Relaxed structures: ScAu3

Superlattices of ScAu3 and MgAu3 were built with (0001) interfaces. Each has n planes of Sc and then n of Mg, and n was varied. Each stands free: its atoms and lattice relaxed, so the two kinds of layer share one in-plane lattice. The two pure crystals are given unstrained, in the same structure.

ScAu3 (P63/mmc), relaxed in r2SCAN (VASP):
{"group": "P6_3/mmc", "cell": {"a": 5.939, "c": 4.751}, "sites": [["Au", "6h", 0.1668, 0.3335, 0.25], ["Sc", "2d", "1/3", "2/3", 0.75]]}

MgScAu6 (P-6m2), 1 + 1 superlattice, relaxed in PBE (Quantum ESPRESSO):
{"group": "P-6m2", "cell": {"a": 5.87, "c": 4.849}, "sites": [["Au", "3j", 0.3308, 0.1654, 0], ["Au", "3k", 0.0019, 0.5009, 0.5], ["Mg", "1b", 0, 0, 0.5], ["Sc", "1c", "1/3", "2/3", 0]]}

MgScAu6 (P-3m1), 2 + 2 superlattice, relaxed in PBE (Quantum ESPRESSO):
{"group": "P-3m1", "cell": {"a": 5.895, "c": 9.639}, "sites": [["Au", "6i", 0.1673, 0.3347, 0.1256], ["Au", "6i", 0.1678, 0.3355, 0.6245], ["Mg", "2d", "1/3", "2/3", 0.3746], ["Sc", "2d", "1/3", "2/3", 0.8755]]}

MgAu3 (P63/mmc), relaxed in r2SCAN (VASP):
{"group": "P6_3/mmc", "cell": {"a": 5.785, "c": 4.775}, "sites": [["Au", "6h", 0.1683, 0.3365, 0.25], ["Mg", "2d", "1/3", "2/3", 0.75]]}
